Relaxed structures: LaAlO3

In LaAlO3, a fraction x of the La atoms was replaced by Lu. Every composition used one cell of 10 atoms with 2 of these sites, and the atoms and the lattice relaxed.

LaAlO3 (Imma), relaxed in LAK (VASP):
{"group": "Imma", "cell": {"a": 5.396, "b": 7.624, "c": 5.408}, "sites": [["Al", "4b", 0, 0, 0.5], ["La", "4e", 0, 0.25, 0.9993], ["O", "4e", 0, 0.25, 0.4645], ["O", "8g", 0.25, 0.018, 0.75]]}

LaLuAl2O6 (Imm2), relaxed in LAK (VASP):
{"group": "Imm2", "cell": {"a": 5.328, "b": 7.523, "c": 5.324}, "sites": [["Al", "4d", 0, 0.2491, 0.5004], ["La", "2a", 0, 0, 0.9991], ["Lu", "2b", 0, 0.5, 0.0222], ["O", "2a", 0, 0, 0.4392], ["O", "2b", 0, 0.5, 0.594], ["O", "8e", 0.2382, 0.2922, 0.2362]]}

LuAlO3 (Imma), relaxed in PBEsol (VASP):
{"group": "Imma", "cell": {"a": 5.166, "b": 7.414, "c": 5.185}, "sites": [["Al", "4b", 0, 0, 0.5], ["Lu", "4e", 0, 0.25, 0.9796], ["O", "4e", 0, 0.25, 0.3993], ["O", "8g", 0.25, 0.0562, 0.75]]}
